Computed properties of ZrVAu2 (P4mm)

ZrVAu2 was built from ZrTiAu2 (P4mm) by replacing Ti by V.

We optimised the atoms and lattice with plane-wave r2SCAN in our DFT code, keeping the symmetry. We then ran the hybrid HSE06 (our DFT code) on the result.

Computing times, on virtual CPUs of a shared AMD EPYC server
Method | k-points | One run
r2SCAN (our DFT code) | 11×11×6 | 91 s on 1 CPU
r2SCAN+SOC (VASP) | 11×11×6 | not given
MS2 (GPAW) | 11×11×6 | not given
mBEEF (VASP) | 11×11×6 | not given
HSE06 (our DFT code) | 9×9×5 | 51 s on 6 CPUs
HSE03 (our DFT code) | 9×9×5 | 48 s on 6 CPUs
PBEsol+DMFT (w2dynamics) | 16×16×10 | not given
One run is the wall time to compute the 4-atom cell from scratch, at fixed geometry with those k-points, plus any analysis of its bands, orbitals and charges, which differs between methods. DMFT's k-points and times are for primitive cells, which can have fewer atoms, and one run covers its bands and all the iterations of its loop.

r2SCAN tends to overstate a metal's moments. The plasma energy is the unscreened one, from the bands' slopes on the Fermi surface, which was sampled on a fine grid of its own, and not on the k-mesh. It is not the plasmon's energy, which is shifted by transitions between bands. Among metals that have been measured, Drude fits to optical data mostly come within 10% of such values for simple and noble metals. They are up to about 40% lower for transition metals and their compounds, and lower still for strongly correlated ones. The mean over directions is a root mean square. Spin-orbit coupling can matter with Au: in tests on metals with 5d elements, it lowered the plasma energy by 5% typically and 17% at most. HSE06 tends to make a metal's bands too wide and its moments too large, so a GGA is often nearer to measurement. Bulk ZrVAu2 was computed with parallel spins. At its relaxed geometry under PBEsol, the lower of two antiparallel starts ends about 20 meV per magnetic atom lower, so the moment, gap and stability given are not the ground state's. That test may not hold for r2SCAN, which finds much larger moments.

Property | Method and value
Formation energy (eV/atom) | r2SCAN gives −0.324
Spin moment per atom (μB) | r2SCAN gives 0.55, HSE06 gives 0.61
Volume per atom (Å³) | r2SCAN gives 18.12
Drude plasma energy (mean over directions), in eV | r2SCAN gives 3.12

It has no band gap in r2SCAN. It has none in HSE06 or HSE03 either. LDA in the program Quantum ESPRESSO disagrees on the spin moment per atom, giving 0.19 μB. PBEsol in our DFT code disagrees on the spin moment per atom, giving 0.22 μB. Dynamical mean-field theory (PBEsol+DMFT in w2dynamics; U = 4.9 eV and J = 0.64 eV on V d) describes the paramagnet at 600 K. Such results depend on U and J. The paramagnet is a metal whose quasiparticles are damped, so its mass enhancement is rough. It has a mass enhancement of 2.9 and unscreened d moments of up to 1.7 μB.

At 0 K, PBEsol in our DFT code finds no imaginary vibration at the zone centre.

The crystal is tetragonal (P4mm). Its primitive cell in extended XYZ format, in Å:
4
Lattice="3.4773 0 0 0 3.4773 0 0 0 5.9938" pbc="T T T"
V 1.739 1.739 1.657
Zr 0 0 0.039
Au 0 0 2.971
Au 1.739 1.739 4.528